Relaxed structures: SnSiGe2

In SnSiGe2, one Ge atom in 16 (next to 4 Si) was replaced by P, As or Bi. All runs used one cell of 32 atoms, in which the atoms and the lattice relaxed.

SnSiGe2 (P3m1), relaxed in PBE (VASP):
{"group": "P3m1", "cell": {"a": 4.171, "c": 13.698}, "sites": [["Ge", "1a", 0, 0, 0.0943], ["Ge", "1a", 0, 0, 0.414], ["Ge", "1c", "2/3", "1/3", 0.6439], ["Ge", "1c", "2/3", "1/3", 0.8269], ["Si", "1a", 0, 0, 0.5914], ["Si", "1b", "1/3", "2/3", 0.3608], ["Sn", "1a", 0, 0, 0.9005], ["Sn", "1b", "1/3", "2/3", 0.1682]]}

P substituting for Ge (next to 4 Si) in SnSiGe2 (P3m1), 1 in 16, spin-polarized, relaxed in PBE (VASP):
{"group": "P3m1", "cell": {"a": 8.346, "c": 13.59}, "sites": [["Ge", "1a", 0, 0, 0.0938], ["Ge", "1b", "1/3", "2/3", 0.6437], ["Ge", "1b", "1/3", "2/3", 0.8275], ["Ge", "3d", 0.0006, 0.5003, 0.0961], ["Ge", "3d", 0.3322, 0.1661, 0.8255], ["Ge", "3d", 0.3336, 0.1668, 0.6406], ["Ge", "3d", 0.5005, 0.0009, 0.4141], ["P", "1a", 0, 0, 0.4126], ["Si", "1a", 0, 0, 0.5849], ["Si", "1c", "2/3", "1/3", 0.3618], ["Si", "3d", 0.0006, 0.5003, 0.5916], ["Si", "3d", 0.1637, 0.3274, 0.3642], ["Sn", "1a", 0, 0, 0.8998], ["Sn", "1c", "2/3", "1/3", 0.1688], ["Sn", "3d", 0.1654, 0.3307, 0.17], ["Sn", "3d", 0.5002, 0.0004, 0.9002]]}

As substituting for Ge (next to 4 Si) in SnSiGe2 (P3m1), 1 in 16, spin-polarized, relaxed in PBE (VASP):
{"group": "P3m1", "cell": {"a": 8.372, "c": 13.638}, "sites": [["As", "1a", 0, 0, 0.4106], ["Ge", "1a", 0, 0, 0.0967], ["Ge", "1b", "1/3", "2/3", 0.6445], ["Ge", "1b", "1/3", "2/3", 0.8282], ["Ge", "3d", 0.0003, 0.5002, 0.4148], ["Ge", "3d", 0.3317, 0.1659, 0.8268], ["Ge", "3d", 0.3338, 0.1669, 0.6426], ["Ge", "3d", 0.5005, 0.0011, 0.0945], ["Si", "1a", 0, 0, 0.5902], ["Si", "1c", "2/3", "1/3", 0.3617], ["Si", "3d", 0.0009, 0.5004, 0.5922], ["Si", "3d", 0.1712, 0.3423, 0.3609], ["Sn", "1a", 0, 0, 0.9016], ["Sn", "1c", "2/3", "1/3", 0.1686], ["Sn", "3d", 0.1675, 0.335, 0.168], ["Sn", "3d", 0.5005, 0.0009, 0.8996]]}

Bi substituting for Ge (next to 4 Si) in SnSiGe2 (P3m1), 1 in 16, relaxed in PBE (VASP):
{"group": "P3m1", "cell": {"a": 8.428, "c": 13.77}, "sites": [["Bi", "1a", 0, 0, 0.4095], ["Ge", "1a", 0, 0, 0.0975], ["Ge", "1b", "1/3", "2/3", 0.645], ["Ge", "1b", "1/3", "2/3", 0.8284], ["Ge", "3d", 0.3329, 0.1664, 0.8298], ["Ge", "3d", 0.3365, 0.1682, 0.6467], ["Ge", "3d", 0.5009, 0.0019, 0.4158], ["Ge", "3d", 0.5013, 0.0026, 0.0922], ["Si", "1a", 0, 0, 0.6048], ["Si", "1c", "2/3", "1/3", 0.3603], ["Si", "3d", 0.0008, 0.5004, 0.5928], ["Si", "3d", 0.1819, 0.3639, 0.3548], ["Sn", "1a", 0, 0, 0.9023], ["Sn", "1c", "2/3", "1/3", 0.1671], ["Sn", "3d", 0.1693, 0.3386, 0.1635], ["Sn", "3d", 0.5001, 0.0001, 0.8995]]}
